Relaxed structures: Al2GaAs3

Biaxial strain was applied to Al2GaAs3 in the (110) plane. Positive strain is tensile. Indices refer to the conventional cell of the ordered crystal (I-4m2). On the cubic axes of the simpler crystal in which Ga and Al aren't told apart, (110) is of the type {100}. The atoms and the rest of the lattice relaxed, so that the only stress is the imposed one.

Al2GaAs3 (I-4m2), +1% biaxial strain in the (110) plane, relaxed in LDA (GPAW):
{"group": "F222", "cell": {"a": 5.583, "b": 5.696, "c": 17.049}, "sites": [["Al", "8h", 0.25, 0.25, 0.5834], ["As", "4b", 0, 0, 0.5], ["As", "8g", 0, 0, 0.1664], ["Ga", "4c", 0.25, 0.25, 0.25]]}

Al2GaAs3 (I-4m2), +2% biaxial strain in the (110) plane, relaxed in LDA (GPAW):
{"group": "F222", "cell": {"a": 5.525, "b": 5.752, "c": 17.218}, "sites": [["Al", "8h", 0.25, 0.25, 0.5834], ["As", "4b", 0, 0, 0.5], ["As", "8g", 0, 0, 0.1665], ["Ga", "4c", 0.25, 0.25, 0.25]]}

Al2GaAs3 (I-4m2), +3% biaxial strain in the (110) plane, relaxed in LDA (GPAW):
{"group": "F222", "cell": {"a": 5.465, "b": 5.808, "c": 17.387}, "sites": [["Al", "8h", 0.25, 0.25, 0.5835], ["As", "4b", 0, 0, 0.5], ["As", "8g", 0, 0, 0.1665], ["Ga", "4c", 0.25, 0.25, 0.25]]}

Al2GaAs3 (I-4m2), +3% biaxial strain in the (110) plane, other dimensions held, relaxed in LDA (GPAW):
{"group": "F222", "cell": {"a": 5.639, "b": 5.808, "c": 17.387}, "sites": [["Al", "8h", 0.25, 0.25, 0.5834], ["As", "4b", 0, 0, 0.5], ["As", "8g", 0, 0, 0.1665], ["Ga", "4c", 0.25, 0.25, 0.25]]}
